Relaxed structures: Fe5Mn3

In Fe5Mn3, every Fe atom was replaced by Ni, Ru or W. Each began in the structure of Fe5Mn3, and the atoms and the lattice relaxed within its symmetry.

Fe5Mn3 (I4/mmm), spin-polarized, relaxed in PBEsol:
{"group": "I4/mmm", "cell": {"a": 3.929, "c": 11.072}, "sites": [["Fe", "2a", 0, 0, 0], ["Fe", "8g", 0, 0.5, 0.125], ["Mn", "2b", 0, 0, 0.5], ["Mn", "4e", 0, 0, 0.2506]]}

Fe5Mn3 (I4/mmm), spin-polarized, relaxed in r2SCAN (doubtful):
{"group": "I4/mmm", "cell": {"a": 4.117, "c": 12.24}, "sites": [["Fe", "2a", 0, 0, 0], ["Fe", "8g", 0, 0.5, 0.1214], ["Mn", "2b", 0, 0, 0.5], ["Mn", "4e", 0, 0, 0.2499]]}

Fe5Mn3 (I4/mmm), spin-polarized, relaxed in HSE12 (doubtful):
{"group": "I4/mmm", "cell": {"a": 4.179, "c": 13.493}, "sites": [["Fe", "2a", 0, 0, 0], ["Fe", "8g", 0, 0.5, 0.1205], ["Mn", "2b", 0, 0, 0.5], ["Mn", "4e", 0, 0, 0.2469]]}

Ni5Mn3 (I4/mmm), spin-polarized, unstable to distortion according to a learned potential, relaxed in r2SCAN:
{"group": "I4/mmm", "cell": {"a": 4.042, "c": 11.585}, "sites": [["Mn", "2b", 0, 0, 0.5], ["Mn", "4e", 0, 0, 0.2468], ["Ni", "2a", 0, 0, 0], ["Ni", "8g", 0, 0.5, 0.1249]]}

Ru5Mn3 (I4/mmm), spin-polarized, not the ground state, relaxed in r2SCAN (doubtful):
{"group": "I4/mmm", "cell": {"a": 3.883, "c": 14.509}, "sites": [["Mn", "2b", 0, 0, 0.5], ["Mn", "4e", 0, 0, 0.253], ["Ru", "2a", 0, 0, 0], ["Ru", "8g", 0, 0.5, 0.1266]]}

W5Mn3 (I4/mmm), spin-polarized, relaxed in r2SCAN (doubtful):
{"group": "I4/mmm", "cell": {"a": 4.352, "c": 12.286}, "sites": [["Mn", "2b", 0, 0, 0.5], ["Mn", "4e", 0, 0, 0.2517], ["W", "2a", 0, 0, 0], ["W", "8g", 0, 0.5, 0.1276]]}

W5Mn3 (I4/mmm), spin-polarized, relaxed in HSE06 (doubtful):
{"group": "I4/mmm", "cell": {"a": 4.429, "c": 12.383}, "sites": [["Mn", "2b", 0, 0, 0.5], ["Mn", "4e", 0, 0, 0.253], ["W", "2a", 0, 0, 0], ["W", "8g", 0, 0.5, 0.1247]]}

W5Mn3 (I4/mmm), held on the lattice of Fe5Mn3, relaxed in PBEsol:
{"group": "I4/mmm", "cell": {"a": 3.929, "c": 11.072}, "sites": [["Mn", "2b", 0, 0, 0.5], ["Mn", "4e", 0, 0, 0.2515], ["W", "2a", 0, 0, 0], ["W", "8g", 0, 0.5, 0.1288]]}

W5Mn3 (I4/mmm), held on the lattice of Fe5Mn3, relaxed in r2SCAN:
{"group": "I4/mmm", "cell": {"a": 4.014, "c": 11.689}, "sites": [["Mn", "2b", 0, 0, 0.5], ["Mn", "4e", 0, 0, 0.251], ["W", "2a", 0, 0, 0], ["W", "8g", 0, 0.5, 0.1287]]}

W5Mn3 (I4/mmm), held on the lattice of Fe5Mn3, relaxed in HSE12 (doubtful: it relaxed to a cell whose proportions differ from the given one's by over 8%):
{"group": "I4/mmm", "cell": {"a": 4.18, "c": 13.488}, "sites": [["Mn", "2b", 0, 0, 0.5], ["Mn", "4e", 0, 0, 0.2519], ["W", "2a", 0, 0, 0], ["W", "8g", 0, 0.5, 0.1284]]}
